Relaxed structures: AuAg2In

Biaxial strain was applied to AuAg2In in the (11-20) plane. Positive strain is tensile. The atoms and the rest of the lattice relaxed, so that the only stress is the imposed one.

AuAg2In (P3m1), -2.4% biaxial strain in the (11-20) plane, relaxed in PBE (VASP):
{"group": "Cm", "cell": {"a": 5.217, "b": 3.219, "c": 9.203, "beta": 90.0}, "sites": [["Ag", "2a", 0.0113, 0, 0.875], ["Ag", "2a", 0.1601, 0.5, 0.1187], ["Au", "2a", 0.1611, 0.5, 0.6293], ["In", "2a", 0.0008, 0, 0.3769]]}

AuAg2In (P3m1), -1.2% biaxial strain in the (11-20) plane, relaxed in PBE (VASP):
{"group": "Cm", "cell": {"a": 5.281, "b": 3.161, "c": 9.316, "beta": 90.0}, "sites": [["Ag", "2a", 0.0062, 0, 0.875], ["Ag", "2a", 0.1635, 0.5, 0.1182], ["Au", "2a", 0.1637, 0.5, 0.6297], ["In", "2a", 0.5, 0.5, 0.3771]]}

AuAg2In (P3m1), +1.2% biaxial strain in the (11-20) plane, relaxed in PBE (VASP):
{"group": "Cm", "cell": {"a": 5.409, "b": 3.02, "c": 9.543, "beta": 90.0}, "sites": [["Ag", "2a", 0.0054, 0, 0.1247], ["Ag", "2a", 0.331, 0, 0.8835], ["Au", "2a", 0.331, 0, 0.3687], ["In", "2a", 0.4993, 0.5, 0.6231]]}

AuAg2In (P3m1), +2.4% biaxial strain in the (11-20) plane, relaxed in PBE (VASP) (doubtful):
{"group": "Cm", "cell": {"a": 5.474, "b": 2.979, "c": 9.656, "beta": 90.0}, "sites": [["Ag", "2a", 0.0091, 0, 0.1249], ["Ag", "2a", 0.3291, 0, 0.8845], ["Au", "2a", 0.3302, 0, 0.3677], ["In", "2a", 0.4983, 0.5, 0.6229]]}

AuAg2In (P3m1), +2.4% biaxial strain in the (11-20) plane, other dimensions held, relaxed in PBE (VASP):
{"group": "Cm", "cell": {"a": 5.474, "b": 3.086, "c": 9.656, "beta": 90.0}, "sites": [["Ag", "2a", 0.0039, 0, 0.1257], ["Ag", "2a", 0.3322, 0, 0.8852], ["Au", "2a", 0.3319, 0, 0.3678], ["In", "2a", 0.4987, 0.5, 0.6213]]}
